Mg2Cd2Te3Se (C2)

Mg2Cd2Te3Se was modelled from MgCdTe2 (R3m; itself made from CdTe by substitution) by relaxing it anew from a structure of space group I-42d, then replacing 25% of the Te by Se in an ordered pattern.

VASP relaxed the cell in PBEsol, with PBE PAW potentials (Mg, Se, Cd, Te), a 450 eV cutoff, Gaussian smearing of 0.02 eV. That geometry also served for the hybrid HSE06 (VASP). A copy was also relaxed with the machine-learned potential PET-OMat-S.

Computing times, on virtual CPUs of a shared server
Method | k-points | Work | Runs | Total CPU time
PBEsol (VASP) | 6×6×6 | 5 cells of 8 atoms, relaxed | 42 | 3.7 h
revTPSS (VASP) | 6×6×6 | 5 cells of 8 atoms, fixed geometry | 5 | 2.2 h
HSE06 (VASP) | 3×3×3 | 5 cells of 8 atoms, fixed geometry | 5 | 3.7 h
PET-OMat-S | n/a | 5 cells of 8 atoms, relaxed, some with phonons and elastic constants | 193 | 1.4 min
This crystal was computed as one of a series. A total includes any relaxation, mostly from another method's geometry, and further runs for band edges, spin states, other properties or references, whose cells and meshes can differ.

Spin-orbit coupling is left out of the properties listed below, though the crystal holds Te.

{"space_group": "C2 (No. 5)", "abc_angstrom": [14.203, 6.345, 6.348], "angles": [90, 116.48, 90], "sites": [["Mg", "4c", 0.118, 0.1385, 0.3522], ["Cd", "4c", 0.3776, 0.1138, 0.1195], ["Se", "2a", 0, 0.3713, 0], ["Te", "2b", 0, 0.8788, 0.5], ["Te", "4c", 0.2502, 0.3726, 0.7423]]}

Band gap (eV): PBEsol gives 1.37, HSE06 gives 2.29
Formation energy (eV/atom): PBEsol gives −0.663, PET-OMat-S gives −0.731
Volume per atom (Å³): PBEsol gives 32.00, PET-OMat-S gives 33.50
Bulk modulus (GPa): PET-OMat-S gives 36
Harmonic-mean electron mass (m_e): PBEsol gives 0.126
Harmonic-mean hole mass (m_e): PBEsol gives 0.29

In PBEsol the gap is direct in this ordered cell; the valence edge is mainly Te p; the conduction edge is mainly Te s and Cd s.

At 0 K, PET-OMat-S finds no imaginary vibration in a supercell of 64 atoms. Its PBEsol energy of mixing from MgCdTe2 and MgCdSe2 in the I-42d structure is +6 meV/atom.